Monoclinic MoPtSe2Te2 from first principles

MoPtSe2Te2 was derived from ZrPtSe2Te2 (P2/m; itself made from PtSe2 by substitution) by replacing Zr by Mo.

VASP relaxed the cell in rev-vdW-DF2, with PBE PAW potentials (Se, Mo_sv, Te, Pt), a 450 eV cutoff, Gaussian smearing of 0.1 eV. That geometry also served for LAK (VASP).

Computing times, on virtual CPUs of a shared server
Method | k-points | Work | Runs | Total CPU time
rev-vdW-DF2 (VASP) | 6×10×7 | 6 cells of 6 atoms, relaxed | 73 | 8.8 h
LAK (VASP) | 6×10×7 | 6 cells of 6 atoms, fixed geometry | 6 | 1.9 h
This crystal was computed as one of a series. A total includes any relaxation, mostly from another method's geometry, and further runs for band edges, spin states, other properties or references, whose cells and meshes can differ.

The cell's proportions changed by 54% as it relaxed. A machine-learned potential finds that this structure, once disturbed, distorts and gains at least 104 meV per atom. The density of states is a broadened average over interpolated bands, and can be 20% or more from the value at the Fermi level itself.

The crystal is monoclinic (P2/m). Its primitive cell in extended XYZ format, in Å:
6
Lattice="5.7367 0 0.1059 0 3.5705 0 -0.0021 0 6.9592" pbc="T T T"
Se 4.407 0 4.84
Se 1.328 0 2.225
Mo -0.001 1.785 3.48
Te 1.597 1.785 5.699
Te 4.137 1.785 1.366
Pt 0 0 0

Formation energy (eV/atom): rev-vdW-DF2 gives −0.184
Volume per atom (Å³): rev-vdW-DF2 gives 23.76
Density of states at E_F (states/eV per atom): rev-vdW-DF2 gives 0.67, LAK gives 0.60

It has no band gap in rev-vdW-DF2.